Relaxed structures: YP

In YP, every P atom was replaced by N, As or Sb. Each began in the structure of YP, and the atoms and the lattice relaxed within its symmetry.

YAs (Fm-3m), held on the lattice of YP, relaxed in PBEsol (VASP):
{"group": "Fm-3m", "cell": {"a": 5.603}, "sites": [["As", "4b", 0, 0, 0.5], ["Y", "4a", 0, 0, 0]]}
